Relaxed structures from a DFT study of F on N's site in BN (P63/mmc)

They can include metastable forms and reference structures, such as a clean host or a free molecule. Learned potentials proposed many of the starting structures, and made any amorphous part.

A periodic cell (B100FN99, charge +2), relaxed in r2SCAN+rVV10:
200
Lattice="12.5026 0 0 6.2513 10.8276 0 0 0 13.0573" pbc="T T T"
N 6.251 0.722 1.637
B 5.002 1.445 1.632
B 7.5 1.445 1.632
N 5.001 2.888 1.641
N 7.501 2.888 1.641
B 3.753 3.611 1.637
B 6.251 3.61 1.629
B 8.749 3.611 1.637
N 3.751 5.053 1.64
N 6.251 5.053 1.636
N 8.751 5.053 1.641
B 5.002 5.774 1.628
B 7.5 5.774 1.628
B 10 5.776 1.632
B 12.502 5.776 1.636
B 15.004 5.776 1.631
N 5.001 7.218 1.639
N 7.501 7.218 1.64
N 10.002 7.218 1.636
N 12.502 7.218 1.637
N 15.003 7.218 1.636
B 6.251 7.937 1.636
B 8.752 7.939 1.631
B 11.252 7.94 1.627
B 13.753 7.94 1.626
B 16.253 7.939 1.631
N 11.252 9.384 1.636
N 13.753 9.384 1.636
B 10.003 10.105 1.636
B 12.502 10.106 1.627
B 15.002 10.105 1.636
N 1.25 0.722 1.706
N 3.75 0.722 1.654
N 8.752 0.722 1.654
N 11.252 0.722 1.707
B 2.504 1.445 1.659
B 9.998 1.445 1.66
B 12.502 1.444 1.682
N 2.5 2.888 1.669
N 10.002 2.888 1.669
N 12.502 2.888 1.707
B 11.249 3.612 1.66
B 13.755 3.612 1.659
N 11.252 5.053 1.654
N 13.753 5.053 1.654
N 6.251 9.384 1.668
N 8.751 9.384 1.653
N 16.254 9.384 1.653
B 7.502 10.102 1.659
B 17.502 10.102 1.659
B 1.428 0.622 4.897
B 11.063 0.614 4.897
B 3.789 0.713 4.899
B 6.25 0.718 4.899
B 8.711 0.712 4.899
N 5.007 1.448 4.899
N 7.494 1.447 4.9
F 12.509 1.442 4.895
N 2.513 1.456 4.899
N 9.988 1.456 4.899
B 2.529 2.906 4.898
B 5.01 2.891 4.899
B 7.493 2.89 4.9
B 9.974 2.906 4.899
B 12.503 3.11 4.896
N 3.754 3.614 4.899
N 6.251 3.612 4.9
N 8.748 3.614 4.9
N 11.236 3.619 4.898
N 13.769 3.62 4.897
B 3.756 5.063 4.899
B 6.252 5.055 4.899
B 8.747 5.063 4.899
B 11.243 5.098 4.898
B 13.762 5.098 4.897
N 5.002 5.777 4.899
N 7.501 5.777 4.899
N 9.997 5.784 4.899
N 12.502 5.784 4.897
N 15.007 5.783 4.898
B 4.997 7.213 4.899
B 7.505 7.213 4.899
B 10.008 7.226 4.898
B 12.502 7.233 4.897
B 14.997 7.225 4.898
N 6.251 7.938 4.899
N 8.753 7.937 4.899
N 11.253 7.944 4.898
N 13.752 7.944 4.898
N 16.251 7.937 4.898
B 6.252 9.354 4.898
B 8.781 9.36 4.899
B 11.261 9.382 4.898
B 13.742 9.381 4.898
B 16.222 9.358 4.898
N 7.499 10.092 4.898
N 10.006 10.106 4.899
N 12.502 10.107 4.899
N 14.997 10.106 4.899
N 17.505 10.09 4.898
N 1.25 0.722 8.094
N 3.75 0.722 8.138
N 8.752 0.722 8.138
N 11.252 0.722 8.094
B 2.504 1.445 8.136
B 9.998 1.445 8.137
B 12.502 1.444 8.119
N 2.501 2.888 8.126
N 5.001 2.888 8.15
N 10.002 2.888 8.126
N 12.502 2.887 8.093
B 11.249 3.612 8.136
B 13.755 3.612 8.136
N 3.751 5.053 8.149
N 8.751 5.053 8.149
N 11.252 5.053 8.137
N 13.753 5.053 8.137
N 5.001 7.218 8.149
N 7.501 7.218 8.149
N 6.251 9.384 8.126
N 8.751 9.384 8.138
N 16.254 9.384 8.139
B 7.502 10.102 8.137
B 17.502 10.102 8.137
N 6.251 0.722 8.152
B 5.002 1.445 8.159
B 7.5 1.445 8.159
N 7.501 2.888 8.15
B 3.753 3.611 8.155
B 6.251 3.61 8.162
B 8.749 3.611 8.155
N 6.251 5.053 8.154
B 5.002 5.774 8.162
B 7.5 5.774 8.162
B 10 5.776 8.158
B 12.502 5.776 8.154
B 15.004 5.776 8.158
N 10.002 7.218 8.152
N 12.502 7.218 8.151
N 15.003 7.218 8.152
B 6.251 7.937 8.155
B 8.751 7.939 8.158
B 11.252 7.94 8.162
B 13.753 7.94 8.162
B 16.253 7.938 8.159
N 11.252 9.384 8.152
N 13.753 9.384 8.152
B 10.003 10.105 8.155
B 12.502 10.106 8.162
B 15.001 10.105 8.155
B 1.251 0.722 11.428
B 3.751 0.722 11.428
B 6.251 0.722 11.427
B 8.751 0.722 11.428
B 11.252 0.722 11.428
N 2.5 1.444 11.428
N 5.001 1.444 11.428
N 7.501 1.444 11.428
N 10.002 1.444 11.428
N 12.502 1.444 11.428
B 2.501 2.888 11.428
B 5.001 2.887 11.428
B 7.501 2.887 11.428
B 10.002 2.888 11.428
B 12.502 2.888 11.428
N 3.75 3.609 11.428
N 6.251 3.609 11.428
N 8.752 3.609 11.428
N 11.252 3.609 11.428
N 13.753 3.609 11.428
B 3.751 5.053 11.427
B 6.251 5.053 11.427
B 8.752 5.053 11.428
B 11.252 5.054 11.427
B 13.753 5.054 11.427
N 5.001 5.775 11.428
N 7.501 5.775 11.428
N 10.002 5.775 11.427
N 12.502 5.775 11.427
N 15.003 5.775 11.427
B 5.001 7.218 11.427
B 7.502 7.218 11.427
B 10.002 7.219 11.427
B 12.502 7.219 11.426
B 15.003 7.219 11.427
N 6.251 7.94 11.427
N 8.752 7.94 11.427
N 11.252 7.94 11.426
N 13.753 7.94 11.426
N 16.253 7.94 11.427
B 6.251 9.383 11.427
B 8.752 9.384 11.427
B 11.253 9.384 11.426
B 13.752 9.384 11.427
B 16.253 9.384 11.427
N 7.501 10.106 11.428
N 10.002 10.106 11.427
N 12.502 10.106 11.427
N 15.003 10.106 11.427
N 17.503 10.106 11.428

A periodic cell (B100FN99), relaxed in r2SCAN+rVV10:
200
Lattice="12.5026 0 0 6.2513 10.8276 0 0 0 13.0573" pbc="T T T"
N 1.251 0.719 1.588
N 3.751 0.72 1.606
N 6.252 0.72 1.611
N 8.752 0.72 1.595
N 11.252 0.719 1.582
B 2.501 1.442 1.602
B 5.001 1.442 1.612
B 7.502 1.442 1.607
B 10.002 1.442 1.594
B 12.503 1.442 1.598
N 2.501 2.886 1.613
N 5.001 2.885 1.616
N 7.502 2.885 1.614
N 10.003 2.885 1.61
N 12.503 2.885 1.615
B 3.751 3.607 1.617
B 6.252 3.607 1.617
B 8.752 3.607 1.616
B 11.253 3.606 1.62
B 13.752 3.607 1.62
N 3.751 5.051 1.619
N 6.252 5.051 1.619
N 8.752 5.051 1.623
N 11.253 5.051 1.631
N 13.753 5.051 1.628
B 5.001 5.772 1.615
B 7.502 5.772 1.618
B 10.002 5.772 1.625
B 12.503 5.773 1.627
B 15.003 5.772 1.619
N 5.001 7.216 1.606
N 7.502 7.216 1.613
N 10.002 7.216 1.621
N 12.503 7.217 1.622
N 15.003 7.216 1.611
B 6.251 7.937 1.6
B 8.752 7.938 1.61
B 11.253 7.938 1.618
B 13.753 7.938 1.612
B 16.253 7.937 1.6
N 6.252 9.381 1.587
N 8.752 9.381 1.6
N 11.253 9.382 1.614
N 13.753 9.382 1.605
N 16.253 9.381 1.588
B 7.502 10.103 1.587
B 10.003 10.103 1.606
B 12.503 10.104 1.609
B 15.003 10.104 1.594
B 17.504 10.103 1.581
B 1.069 0.711 4.59
B 11.445 0.708 4.588
N 2.367 1.47 4.712
N 10.146 1.467 4.709
N 7.478 10.116 4.721
N 17.536 10.113 4.71
B 3.676 0.766 4.787
B 6.256 0.766 4.843
B 8.836 0.763 4.779
N 4.968 1.473 4.831
N 7.544 1.47 4.829
B 2.46 2.916 4.83
B 4.99 2.912 4.843
B 7.522 2.91 4.845
B 10.052 2.913 4.833
N 3.729 3.626 4.843
N 8.783 3.623 4.848
N 15.01 5.826 4.833
B 15.012 7.268 4.846
N 16.267 7.973 4.845
B 6.257 9.358 4.758
B 8.74 9.419 4.814
B 13.767 9.441 4.845
B 16.274 9.416 4.793
N 15.034 10.15 4.804
N 9.979 10.153 4.821
N 6.256 3.623 4.865
N 11.261 3.69 4.929
N 13.751 3.691 4.922
B 3.743 5.074 4.858
B 6.256 5.065 4.884
B 8.769 5.072 4.872
B 11.255 5.128 4.861
B 13.757 5.129 4.85
N 5 5.784 4.881
N 7.512 5.784 4.894
N 10.002 5.826 4.854
N 12.505 5.847 4.867
B 5.002 7.226 4.863
B 7.511 7.226 4.878
B 10 7.269 4.871
B 12.505 7.287 4.867
N 6.257 7.934 4.854
N 8.746 7.976 4.873
N 11.248 7.999 4.874
N 13.763 7.998 4.857
B 11.245 9.442 4.857
N 12.506 10.155 4.856
B 12.508 3.104 5.276
F 12.51 2.131 6.232
N 3.747 0.722 8.207
N 6.251 0.721 8.151
N 8.755 0.722 8.202
B 4.999 1.442 8.174
B 7.504 1.442 8.172
N 4.998 2.886 8.172
N 7.504 2.886 8.171
B 3.745 3.606 8.222
B 6.251 3.606 8.16
B 8.757 3.606 8.22
N 3.748 5.05 8.192
N 6.251 5.05 8.154
N 8.754 5.05 8.191
B 5 5.772 8.162
B 7.502 5.772 8.161
B 10.004 5.771 8.215
B 15 5.771 8.216
N 5.001 7.217 8.157
N 7.501 7.217 8.157
N 10.002 7.216 8.167
N 12.502 7.217 8.19
N 15.003 7.216 8.166
B 6.251 7.941 8.173
B 8.751 7.94 8.166
B 11.252 7.939 8.17
B 13.753 7.939 8.168
B 16.253 7.94 8.163
N 6.251 9.384 8.226
N 8.75 9.384 8.19
N 11.252 9.383 8.154
N 13.754 9.383 8.152
N 16.255 9.384 8.185
B 10 10.106 8.183
B 12.502 10.105 8.152
B 15.005 10.106 8.179
B 2.496 1.441 8.309
B 10.006 1.442 8.305
N 2.496 2.886 8.319
N 10.007 2.886 8.317
N 11.253 5.051 8.302
N 13.751 5.05 8.302
B 12.502 5.774 8.272
B 7.5 10.109 8.265
B 17.505 10.11 8.262
N 1.249 0.72 8.384
N 11.253 0.721 8.38
B 11.257 3.608 8.424
B 13.747 3.607 8.425
B 12.502 1.448 8.471
N 12.502 2.897 8.602
B 6.251 0.751 11.431
B 8.752 0.75 11.448
N 5 1.471 11.439
N 7.501 1.472 11.437
B 4.999 2.915 11.443
B 7.501 2.916 11.442
N 6.25 3.636 11.435
B 6.249 5.079 11.434
N 4.999 5.801 11.435
N 7.499 5.801 11.435
B 5 7.245 11.434
B 7.5 7.245 11.435
B 10.002 7.247 11.442
B 12.502 7.247 11.447
B 15.002 7.245 11.44
N 6.25 7.966 11.438
N 8.75 7.966 11.437
N 11.252 7.969 11.437
N 13.753 7.968 11.435
N 16.252 7.967 11.434
B 8.752 9.41 11.446
B 11.253 9.412 11.432
B 13.753 9.412 11.43
B 16.253 9.411 11.443
N 10.002 10.132 11.44
N 12.503 10.135 11.428
N 15.003 10.134 11.437
B 1.249 0.747 11.487
B 3.75 0.749 11.451
B 11.253 0.749 11.486
N 2.499 1.47 11.48
N 10.002 1.472 11.477
N 12.502 1.469 11.512
B 2.498 2.914 11.485
B 10.003 2.916 11.483
B 12.501 2.914 11.509
N 3.749 3.636 11.46
N 8.751 3.637 11.459
N 11.251 3.639 11.51
N 13.752 3.637 11.51
B 3.749 5.079 11.45
B 8.75 5.08 11.451
B 11.251 5.082 11.482
B 13.752 5.081 11.482
N 10 5.803 11.459
N 12.501 5.804 11.473
N 15.002 5.802 11.458
B 6.25 9.41 11.456
N 7.501 10.13 11.467
N 17.503 10.132 11.465

A periodic cell (B100FN99, charge -1, atomic moments summing to 0.4 μB), relaxed in r2SCAN+rVV10:
200
Lattice="12.5026 0 0 6.2513 10.8276 0 0 0 13.0573" pbc="T T T"
N 1.254 0.719 1.583
N 3.753 0.72 1.613
N 6.253 0.721 1.621
N 8.752 0.72 1.609
N 11.251 0.719 1.581
B 2.499 1.441 1.612
B 5.001 1.442 1.624
B 7.504 1.442 1.623
B 10.006 1.441 1.609
B 12.504 1.44 1.628
N 2.502 2.886 1.609
N 5.002 2.886 1.62
N 7.503 2.886 1.62
N 10.003 2.886 1.61
N 12.504 2.885 1.611
B 3.75 3.607 1.617
B 6.252 3.607 1.623
B 8.755 3.607 1.619
B 11.256 3.605 1.619
B 13.751 3.605 1.617
N 3.752 5.052 1.608
N 6.252 5.052 1.615
N 8.753 5.052 1.612
N 11.253 5.052 1.605
N 13.754 5.052 1.603
B 5.002 5.774 1.612
B 7.503 5.774 1.615
B 10.004 5.773 1.61
B 12.503 5.773 1.605
B 15.003 5.773 1.606
N 5.002 7.217 1.602
N 7.503 7.217 1.605
N 10.004 7.218 1.605
N 12.504 7.218 1.6
N 15.003 7.218 1.599
B 6.252 7.942 1.604
B 8.753 7.94 1.608
B 11.254 7.939 1.608
B 13.753 7.939 1.605
B 16.254 7.94 1.603
N 6.253 9.383 1.589
N 8.754 9.382 1.599
N 11.254 9.383 1.611
N 13.753 9.383 1.607
N 16.253 9.382 1.595
B 7.503 10.107 1.601
B 10.003 10.105 1.613
B 12.504 10.105 1.617
B 15.004 10.105 1.608
B 17.504 10.106 1.599
N 11.253 3.664 4.724
N 13.758 3.665 4.726
B 11.25 5.095 4.727
B 13.76 5.096 4.721
N 12.505 5.818 4.749
N 7.463 10.064 4.736
N 17.551 10.061 4.721
B 0.96 0.689 4.758
B 8.867 0.734 4.846
B 11.554 0.686 4.75
N 2.342 1.438 4.825
N 10.171 1.434 4.82
B 2.455 2.874 4.806
B 10.055 2.871 4.806
N 3.73 3.588 4.833
N 8.78 3.585 4.84
B 3.741 5.032 4.821
B 8.769 5.029 4.837
N 9.998 5.794 4.789
N 15.013 5.794 4.771
B 5.003 7.179 4.834
B 9.994 7.236 4.835
B 15.017 7.236 4.809
B 12.504 7.256 4.811
N 6.257 7.869 4.823
N 16.272 7.932 4.821
N 11.245 7.968 4.847
N 13.764 7.966 4.828
B 6.256 9.302 4.754
B 8.717 9.389 4.818
B 16.296 9.386 4.793
N 15.043 10.116 4.837
B 3.646 0.738 4.855
B 6.256 0.733 4.88
N 4.962 1.436 4.878
N 7.551 1.433 4.875
B 4.986 2.873 4.868
B 7.525 2.87 4.87
N 6.256 3.581 4.882
B 6.256 5.021 4.876
N 4.999 5.737 4.858
N 7.513 5.735 4.875
B 7.51 7.178 4.853
N 8.741 7.936 4.854
B 11.236 9.415 4.868
B 13.776 9.413 4.853
N 9.97 10.12 4.858
N 12.507 10.121 4.877
B 12.505 3.109 5.128
F 12.502 2.449 6.31
N 6.252 0.723 8.147
N 6.252 5.053 8.149
B 7.503 5.775 8.149
N 5.001 7.22 8.143
N 7.502 7.22 8.139
B 6.252 7.946 8.149
B 8.752 7.943 8.139
B 16.254 7.943 8.145
N 11.252 9.385 8.138
N 13.754 9.385 8.142
B 12.503 10.107 8.139
N 3.748 0.724 8.198
N 8.756 0.724 8.202
B 4.998 1.444 8.166
B 7.505 1.444 8.168
N 4.998 2.888 8.172
N 7.505 2.889 8.173
B 3.744 3.608 8.223
B 6.252 3.609 8.155
B 8.76 3.608 8.223
N 3.748 5.053 8.192
N 8.755 5.053 8.191
B 5 5.775 8.151
B 10.006 5.772 8.209
B 14.999 5.772 8.211
N 10.003 7.218 8.152
N 12.503 7.217 8.18
N 15.003 7.217 8.156
B 11.253 7.941 8.151
B 13.753 7.941 8.155
N 6.252 9.388 8.204
N 8.75 9.388 8.164
N 16.256 9.388 8.169
B 7.499 10.116 8.233
B 10 10.109 8.16
B 15.006 10.109 8.165
B 17.507 10.116 8.236
B 2.495 1.444 8.3
B 10.008 1.445 8.303
N 2.495 2.889 8.334
N 10.008 2.89 8.335
N 13.751 5.05 8.311
N 11.255 5.05 8.311
B 12.503 5.774 8.271
N 1.249 0.725 8.373
N 11.255 0.725 8.375
B 12.503 1.453 8.48
B 11.262 3.606 8.451
B 13.744 3.606 8.451
N 12.503 2.896 8.674
B 6.245 0.721 11.434
N 4.993 1.441 11.441
N 7.496 1.441 11.443
B 4.993 2.885 11.448
B 7.496 2.885 11.448
N 6.244 3.604 11.438
B 6.242 5.048 11.435
N 4.993 5.771 11.436
N 7.492 5.77 11.433
B 4.994 7.214 11.432
B 7.494 7.214 11.428
B 9.996 7.217 11.438
B 12.497 7.216 11.447
B 14.997 7.215 11.443
N 6.244 7.935 11.43
N 8.744 7.935 11.426
N 11.246 7.939 11.432
N 13.747 7.938 11.435
N 16.247 7.937 11.434
B 8.746 9.38 11.438
B 11.248 9.383 11.427
B 13.748 9.382 11.431
B 16.247 9.382 11.445
N 9.996 10.102 11.433
N 12.498 10.105 11.427
N 14.997 10.104 11.441
B 1.243 0.716 11.494
B 3.742 0.719 11.451
B 8.748 0.721 11.456
B 11.248 0.718 11.497
N 2.493 1.439 11.484
N 9.998 1.442 11.488
N 12.497 1.439 11.525
B 2.491 2.883 11.497
B 9.997 2.886 11.498
B 12.496 2.884 11.524
N 3.743 3.605 11.468
N 8.745 3.607 11.468
N 11.245 3.61 11.529
N 13.747 3.608 11.528
B 3.743 5.048 11.457
B 13.746 5.05 11.495
B 8.744 5.051 11.455
B 11.244 5.052 11.493
N 9.993 5.774 11.462
N 12.495 5.774 11.48
N 14.997 5.772 11.464
B 6.245 9.379 11.453
N 7.496 10.099 11.462
N 17.497 10.101 11.466

A periodic cell (B100FN99, charge +1, atomic moments summing to 0.6 μB), relaxed in r2SCAN+rVV10:
200
Lattice="12.5026 0 0 6.2513 10.8276 0 0 0 13.0573" pbc="T T T"
B 12.504 1.442 1.542
N 1.25 0.722 1.574
N 3.749 0.722 1.629
N 6.249 0.722 1.631
N 8.751 0.722 1.605
N 11.251 0.721 1.566
B 2.5 1.444 1.598
B 4.999 1.444 1.629
B 7.499 1.444 1.617
B 9.999 1.444 1.577
N 2.499 2.888 1.605
N 5 2.888 1.629
N 7.501 2.887 1.624
N 10.001 2.888 1.597
N 12.502 2.888 1.567
B 3.751 3.609 1.618
B 6.25 3.61 1.626
B 8.749 3.611 1.611
B 11.251 3.611 1.581
B 13.754 3.611 1.585
N 3.75 5.053 1.623
N 6.25 5.053 1.628
N 8.751 5.053 1.625
N 11.251 5.053 1.608
N 13.752 5.053 1.608
B 5 5.774 1.623
B 7.5 5.775 1.626
B 10 5.776 1.619
B 12.502 5.776 1.609
B 15.003 5.775 1.615
N 5 7.218 1.622
N 7.5 7.218 1.629
N 10.001 7.219 1.632
N 12.502 7.218 1.624
N 15.003 7.218 1.622
B 6.25 7.939 1.617
B 8.75 7.941 1.629
B 11.251 7.94 1.628
B 13.752 7.94 1.62
B 16.253 7.939 1.614
N 6.25 9.384 1.604
N 8.75 9.385 1.628
N 11.252 9.384 1.635
N 13.752 9.384 1.623
N 16.252 9.384 1.606
B 7.501 10.105 1.597
B 10.001 10.105 1.63
B 12.501 10.106 1.628
B 15.001 10.105 1.607
B 17.503 10.103 1.582
F 12.279 1.577 4.179
B 11.129 0.694 4.702
B 12.469 3.013 4.704
N 9.975 1.459 4.833
B 9.97 2.909 4.837
N 11.229 3.629 4.835
N 13.742 3.58 4.819
N 17.525 10.136 4.815
B 6.25 0.718 4.908
B 8.718 0.72 4.893
N 5.006 1.442 4.916
N 7.491 1.451 4.904
B 4.997 2.885 4.911
B 7.487 2.895 4.896
N 3.74 3.603 4.904
N 6.241 3.613 4.9
N 8.74 3.619 4.881
B 3.751 5.051 4.887
B 6.248 5.058 4.893
B 8.741 5.066 4.897
B 11.239 5.087 4.895
B 13.751 5.058 4.873
N 4.998 5.779 4.882
N 7.496 5.784 4.901
N 9.993 5.784 4.907
N 12.502 5.773 4.888
N 15.001 5.768 4.891
B 5.006 7.224 4.886
B 7.504 7.226 4.911
B 10.006 7.226 4.909
B 12.51 7.223 4.899
B 15.007 7.219 4.894
N 8.757 7.941 4.916
N 11.259 7.936 4.91
N 13.761 7.938 4.898
N 16.26 7.948 4.889
N 6.254 7.956 4.903
B 11.269 9.377 4.927
B 13.755 9.38 4.899
B 16.251 9.385 4.87
N 12.512 10.105 4.909
N 15.008 10.111 4.887
B 3.776 0.709 4.991
B 2.509 2.867 4.954
B 6.273 9.391 4.951
B 8.778 9.373 4.991
N 10.021 10.098 4.976
N 2.524 1.436 5.12
N 7.521 10.091 5.119
B 1.385 0.645 5.417
N 10.002 2.887 8.146
N 1.254 0.719 8.242
N 3.753 0.722 8.219
N 6.253 0.721 8.173
N 8.754 0.722 8.151
N 11.255 0.721 8.167
B 2.504 1.443 8.234
B 5.003 1.443 8.193
B 7.502 1.443 8.163
B 10.004 1.443 8.157
B 12.504 1.443 8.19
N 2.502 2.886 8.201
N 5.002 2.887 8.179
N 7.502 2.887 8.158
N 12.504 2.887 8.168
B 3.753 3.609 8.185
B 6.252 3.609 8.169
B 8.751 3.61 8.156
B 11.252 3.608 8.158
B 13.755 3.608 8.18
N 3.752 5.052 8.165
N 6.252 5.053 8.162
N 8.752 5.053 8.157
N 11.254 5.052 8.151
N 13.754 5.051 8.159
B 5.001 5.774 8.166
B 7.501 5.774 8.167
B 10.002 5.774 8.162
B 12.504 5.774 8.16
B 15.004 5.774 8.164
N 5.002 7.218 8.164
N 7.502 7.218 8.176
N 10.004 7.217 8.171
N 12.504 7.217 8.16
N 15.004 7.218 8.157
B 6.251 7.939 8.182
B 8.753 7.937 8.191
B 11.254 7.939 8.175
B 13.754 7.94 8.162
B 16.254 7.939 8.163
N 6.253 9.384 8.197
N 8.754 9.381 8.216
N 11.253 9.383 8.184
N 13.754 9.384 8.16
N 16.255 9.384 8.158
B 7.505 10.101 8.232
B 10.004 10.105 8.211
B 12.503 10.105 8.175
B 15.004 10.105 8.159
B 17.505 10.104 8.178
B 1.251 0.722 11.428
B 3.751 0.722 11.435
B 6.251 0.721 11.429
B 8.752 0.722 11.419
B 11.252 0.722 11.418
N 2.501 1.444 11.433
N 5.001 1.443 11.433
N 7.502 1.443 11.424
N 10.002 1.444 11.416
N 12.502 1.443 11.422
B 2.501 2.887 11.428
B 5.001 2.887 11.43
B 7.501 2.887 11.424
B 10.002 2.887 11.417
B 12.503 2.887 11.418
N 3.751 3.609 11.429
N 6.251 3.609 11.428
N 8.752 3.609 11.421
N 11.252 3.609 11.417
N 13.753 3.609 11.422
B 3.751 5.053 11.426
B 6.251 5.053 11.427
B 8.752 5.053 11.424
B 11.252 5.053 11.42
B 13.753 5.053 11.421
N 5.001 5.774 11.427
N 7.502 5.774 11.427
N 10.002 5.775 11.424
N 12.502 5.774 11.421
N 15.003 5.775 11.424
B 5.001 7.218 11.425
B 7.502 7.218 11.429
B 10.002 7.218 11.429
B 12.503 7.218 11.424
B 15.003 7.218 11.423
N 6.251 7.94 11.428
N 8.752 7.94 11.432
N 11.252 7.94 11.429
N 13.753 7.94 11.424
N 16.253 7.94 11.423
B 6.252 9.383 11.427
B 8.752 9.383 11.434
B 11.252 9.384 11.432
B 13.753 9.384 11.424
B 16.253 9.384 11.421
N 7.502 10.105 11.432
N 10.002 10.105 11.437
N 12.502 10.105 11.43
N 15.003 10.105 11.421
N 17.504 10.106 11.421

A periodic cell (B100FN99, charge -1, atomic moments summing to 0.4 μB), relaxed in r2SCAN+rVV10:
200
Lattice="12.5026 0 0 6.2513 10.8276 0 0 0 13.0573" pbc="T T T"
N 1.255 0.718 1.573
N 3.753 0.719 1.603
N 6.253 0.72 1.612
N 8.752 0.719 1.601
N 11.251 0.718 1.571
B 2.499 1.44 1.604
B 5.002 1.441 1.615
B 7.504 1.441 1.616
B 10.006 1.44 1.603
B 12.504 1.438 1.627
N 2.502 2.885 1.605
N 5.003 2.885 1.612
N 7.503 2.885 1.617
N 10.004 2.885 1.611
N 12.504 2.885 1.615
B 3.75 3.606 1.611
B 6.253 3.606 1.618
B 8.755 3.606 1.619
B 11.256 3.604 1.622
B 13.752 3.604 1.617
N 3.752 5.051 1.602
N 6.253 5.051 1.611
N 8.754 5.051 1.615
N 11.254 5.051 1.613
N 13.754 5.051 1.604
B 5.002 5.773 1.606
B 7.503 5.773 1.613
B 10.004 5.772 1.615
B 12.504 5.772 1.609
B 15.004 5.772 1.603
N 5.002 7.216 1.593
N 7.504 7.216 1.601
N 10.004 7.216 1.606
N 12.504 7.217 1.6
N 15.004 7.217 1.593
B 6.253 7.941 1.595
B 8.753 7.939 1.604
B 11.254 7.938 1.606
B 13.754 7.939 1.599
B 16.254 7.939 1.593
N 6.253 9.382 1.578
N 8.755 9.381 1.592
N 11.255 9.382 1.604
N 13.754 9.382 1.598
N 16.253 9.381 1.582
B 7.503 10.106 1.591
B 10.003 10.104 1.605
B 12.504 10.104 1.609
B 15.005 10.104 1.598
B 17.505 10.105 1.587
B 0.942 0.725 4.723
B 11.546 0.722 4.722
N 13.744 3.71 4.747
B 13.747 5.14 4.731
B 6.244 9.339 4.732
N 7.45 10.102 4.712
N 17.539 10.098 4.696
B 3.632 0.778 4.832
B 8.857 0.775 4.831
N 2.328 1.478 4.796
N 10.161 1.474 4.807
B 2.442 2.914 4.798
B 10.045 2.91 4.832
N 3.717 3.628 4.819
N 11.244 3.708 4.794
B 3.728 5.072 4.811
B 11.238 5.138 4.766
N 4.987 5.776 4.846
N 9.986 5.835 4.811
N 15.001 5.835 4.763
N 12.492 5.861 4.768
B 4.99 7.218 4.82
B 7.497 7.217 4.846
B 9.982 7.277 4.84
B 12.492 7.299 4.814
B 15.005 7.277 4.798
N 6.244 7.908 4.808
N 8.728 7.975 4.847
N 11.233 8.01 4.847
N 13.752 8.008 4.819
N 16.26 7.972 4.804
B 8.704 9.428 4.801
B 16.284 9.425 4.772
B 13.764 9.455 4.838
N 9.957 10.16 4.84
N 15.032 10.156 4.817
B 6.244 0.775 4.864
N 4.948 1.475 4.859
N 7.54 1.473 4.863
B 4.973 2.912 4.853
B 7.513 2.909 4.867
N 6.243 3.62 4.873
N 8.77 3.625 4.855
B 6.243 5.061 4.869
B 8.757 5.069 4.852
N 7.5 5.774 4.875
B 11.224 9.457 4.856
N 12.494 10.162 4.862
B 12.502 3.153 5.168
F 12.531 2.431 6.31
N 6.253 0.72 8.141
B 6.253 3.605 8.149
N 6.253 5.05 8.144
B 5.001 5.772 8.146
B 7.504 5.772 8.145
N 5.003 7.216 8.138
N 7.503 7.217 8.138
N 15.004 7.214 8.15
B 6.253 7.942 8.147
B 8.753 7.94 8.139
B 11.254 7.938 8.149
B 13.755 7.937 8.148
B 16.255 7.94 8.138
N 11.253 9.382 8.137
N 13.755 9.382 8.135
B 12.504 10.104 8.133
N 3.749 0.721 8.196
N 8.757 0.721 8.192
B 5 1.441 8.161
B 7.506 1.441 8.159
N 4.999 2.885 8.168
N 7.506 2.885 8.165
B 3.745 3.604 8.219
B 8.76 3.605 8.215
N 3.75 5.049 8.187
N 8.756 5.05 8.185
B 10.007 5.769 8.205
B 15.001 5.769 8.206
N 10.004 7.215 8.15
N 12.504 7.214 8.177
N 6.253 9.385 8.203
N 8.751 9.385 8.165
N 16.258 9.385 8.162
B 7.5 10.112 8.235
B 10.001 10.105 8.16
B 15.008 10.105 8.156
B 17.508 10.112 8.232
B 2.496 1.441 8.3
B 10.009 1.442 8.295
N 2.496 2.886 8.333
N 10.009 2.887 8.328
N 11.256 5.048 8.309
N 13.752 5.047 8.309
B 12.504 5.771 8.268
N 1.25 0.722 8.375
N 11.256 0.722 8.371
B 11.262 3.603 8.448
B 13.745 3.603 8.45
B 12.504 1.45 8.479
N 12.503 2.893 8.671
B 3.73 0.757 11.448
B 6.232 0.759 11.427
B 8.735 0.758 11.448
N 4.981 1.479 11.435
N 7.483 1.479 11.434
B 4.98 2.922 11.442
B 7.483 2.923 11.44
N 6.232 3.642 11.431
B 6.23 5.086 11.429
B 8.731 5.088 11.448
N 4.981 5.809 11.43
N 7.48 5.808 11.428
B 4.981 7.252 11.428
B 7.481 7.252 11.426
B 9.983 7.254 11.434
B 12.484 7.254 11.441
B 14.984 7.253 11.436
N 6.231 7.973 11.428
N 8.732 7.973 11.425
N 11.234 7.976 11.427
N 13.734 7.976 11.429
N 16.234 7.975 11.428
B 8.733 9.418 11.438
B 11.235 9.421 11.422
B 13.735 9.419 11.424
B 16.234 9.419 11.44
N 9.983 10.14 11.431
N 12.485 10.143 11.42
N 14.984 10.142 11.433
B 1.23 0.754 11.495
B 11.235 0.756 11.495
N 2.48 1.477 11.482
N 9.984 1.48 11.481
N 12.484 1.476 11.525
B 2.48 2.921 11.493
B 9.984 2.923 11.49
B 12.483 2.921 11.52
N 3.731 3.643 11.462
N 8.733 3.645 11.459
N 11.232 3.647 11.521
N 13.734 3.645 11.523
B 3.731 5.086 11.45
B 11.232 5.089 11.485
B 13.733 5.087 11.488
N 9.981 5.811 11.455
N 12.483 5.81 11.473
N 14.984 5.809 11.457
B 6.232 9.417 11.452
N 7.483 10.136 11.462
N 17.484 10.138 11.463
